Relaxed structures: Pd3In4

In Pd3In4, a fraction x of the In atoms was replaced by Sn. Every composition used one cell of 14 atoms with 8 of these sites, and the atoms and the lattice relaxed.

Pd3In4 (C2/m), relaxed in r2SCAN (VASP) (doubtful: two programs disagree under PBEsol):
{"group": "C2/m", "cell": {"a": 7.159, "b": 4.219, "c": 10.097, "beta": 103.95}, "sites": [["In", "4i", 0.1162, 0.5, 0.8592], ["In", "4i", 0.2004, 0, 0.5917], ["Pd", "2a", 0, 0, 0], ["Pd", "4i", 0.0955, 0, 0.2866]]}

Pd6In5Sn3 (Cm), relaxed in PBEsol (VASP):
{"group": "Cm", "cell": {"a": 19.355, "b": 4.128, "c": 7.274, "beta": 97.38}, "sites": [["In", "2a", 0.2026, 0, 0.3945], ["In", "2a", 0.2058, 0.5, 0.9041], ["In", "2a", 0.2982, 0, 0.1028], ["In", "2a", 0.4273, 0.5, 0.3054], ["In", "2a", 0.4319, 0, 0.8087], ["Pd", "2a", 0.0006, 0, 0.0033], ["Pd", "2a", 0.0008, 0.5, 0.4974], ["Pd", "2a", 0.1422, 0, 0.0443], ["Pd", "2a", 0.1434, 0.5, 0.5512], ["Pd", "2a", 0.3559, 0, 0.4583], ["Pd", "2a", 0.3568, 0.5, 0.9453], ["Sn", "2a", 0.069, 0, 0.6921], ["Sn", "2a", 0.0709, 0.5, 0.1934], ["Sn", "2a", 0.2946, 0.5, 0.5991]]}

Pd6In3Sn5 (Cm), relaxed in PBEsol (VASP) (doubtful: two programs disagree under PBEsol):
{"group": "Cm", "cell": {"a": 19.113, "b": 4.196, "c": 7.253, "beta": 97.26}, "sites": [["In", "2a", 0.07, 0.5, 0.1889], ["In", "2a", 0.2966, 0.5, 0.597], ["In", "2a", 0.2975, 0, 0.1016], ["Pd", "2a", 0.1443, 0, 0.0435], ["Pd", "2a", 0.1443, 0.5, 0.5521], ["Pd", "2a", 0.356, 0.5, 0.9522], ["Pd", "2a", 0.3567, 0, 0.4531], ["Pd", "2a", 0.4993, 0.5, 0.9964], ["Pd", "2a", 0.5, 0, 0.5026], ["Sn", "2a", 0.0697, 0, 0.6897], ["Sn", "2a", 0.2017, 0, 0.399], ["Sn", "2a", 0.2049, 0.5, 0.9035], ["Sn", "2a", 0.4285, 0, 0.8109], ["Sn", "2a", 0.4304, 0.5, 0.3095]]}

Pd6InSn7 (Cm), relaxed in PBEsol (VASP):
{"group": "Cm", "cell": {"a": 18.858, "b": 4.238, "c": 7.307, "beta": 97.41}, "sites": [["In", "2a", 0.2986, 0, 0.0988], ["Pd", "2a", 0.0002, 0.5, 0.5004], ["Pd", "2a", 0.1443, 0, 0.0468], ["Pd", "2a", 0.1461, 0.5, 0.5498], ["Pd", "2a", 0.3549, 0, 0.4542], ["Pd", "2a", 0.3551, 0.5, 0.9488], ["Pd", "2a", 0.4999, 0.5, 0.0002], ["Sn", "2a", 0.0693, 0.5, 0.19], ["Sn", "2a", 0.0703, 0, 0.6887], ["Sn", "2a", 0.2017, 0, 0.3982], ["Sn", "2a", 0.203, 0.5, 0.9045], ["Sn", "2a", 0.2981, 0.5, 0.5984], ["Sn", "2a", 0.4282, 0.5, 0.3086], ["Sn", "2a", 0.4304, 0, 0.8127]]}

Pd3Sn4 (C2/m), relaxed in r2SCAN (VASP) (doubtful: two programs disagree under PBEsol):
{"group": "C2/m", "cell": {"a": 7.41, "b": 4.278, "c": 9.683, "beta": 104.8}, "sites": [["Pd", "2a", 0, 0, 0], ["Pd", "4i", 0.0971, 0, 0.2926], ["Sn", "4i", 0.1204, 0.5, 0.8604], ["Sn", "4i", 0.1995, 0, 0.5973]]}
